Relaxed structures: WTiS2Te2

In WTiS2Te2, one Te atom in 8 was replaced by As, Se or Sb. All runs used one cell of 24 atoms, in which the atoms and the lattice relaxed.

As substituting for Te in WTiS2Te2 (P-6m2), 1 in 8, spin-polarized, relaxed in PBE+D3(BJ) (VASP):
{"group": "P3m1", "cell": {"a": 6.46, "c": 13.45}, "sites": [["As", "1a", 0, 0, 0.3557], ["S", "1c", "2/3", "1/3", 0.1155], ["S", "1c", "2/3", "1/3", 0.8853], ["S", "3d", 0.1663, 0.3326, 0.1159], ["S", "3d", 0.1668, 0.3335, 0.8852], ["Te", "1a", 0, 0, 0.654], ["Te", "3d", 0.0007, 0.5003, 0.6503], ["Te", "3d", 0.001, 0.5005, 0.3461], ["Ti", "1c", "2/3", "1/3", 0.4984], ["Ti", "3d", 0.1632, 0.3264, 0.4988], ["W", "1a", 0, 0, 0.0004], ["W", "3d", 0.0003, 0.5001, 0.0005]]}

Se substituting for Te in WTiS2Te2 (P-6m2), 1 in 8, relaxed in PBE+D3(BJ) (VASP):
{"group": "P3m1", "cell": {"a": 6.518, "c": 13.361}, "sites": [["S", "1c", "2/3", "1/3", 0.1154], ["S", "1c", "2/3", "1/3", 0.8851], ["S", "3d", 0.1663, 0.3325, 0.1158], ["S", "3d", 0.1667, 0.3335, 0.8852], ["Se", "1a", 0, 0, 0.3709], ["Te", "1a", 0, 0, 0.6495], ["Te", "3d", 0.0004, 0.5002, 0.3465], ["Te", "3d", 0.5001, 0.0001, 0.6497], ["Ti", "1c", "2/3", "1/3", 0.5], ["Ti", "3d", 0.1652, 0.3304, 0.4953], ["W", "1a", 0, 0, 0.0003], ["W", "3d", 0.0002, 0.5001, 0.0005]]}

Sb substituting for Te in WTiS2Te2 (P-6m2), 1 in 8, spin-polarized, relaxed in PBE+D3(BJ) (VASP):
{"group": "P3m1", "cell": {"a": 6.485, "c": 13.511}, "sites": [["S", "1c", "2/3", "1/3", 0.1142], ["S", "1c", "2/3", "1/3", 0.8852], ["S", "3d", 0.1667, 0.3334, 0.8852], ["S", "3d", 0.1667, 0.3334, 0.1141], ["Sb", "1a", 0, 0, 0.3398], ["Te", "1a", 0, 0, 0.6546], ["Te", "3d", 0.5001, 0.0002, 0.3493], ["Te", "3d", 0.5003, 0.0005, 0.6517], ["Ti", "1c", "2/3", "1/3", 0.5006], ["Ti", "3d", 0.1645, 0.3291, 0.5022], ["W", "1a", 0, 0, 0.9996], ["W", "3d", 0, 0.5, 0.9996]]}
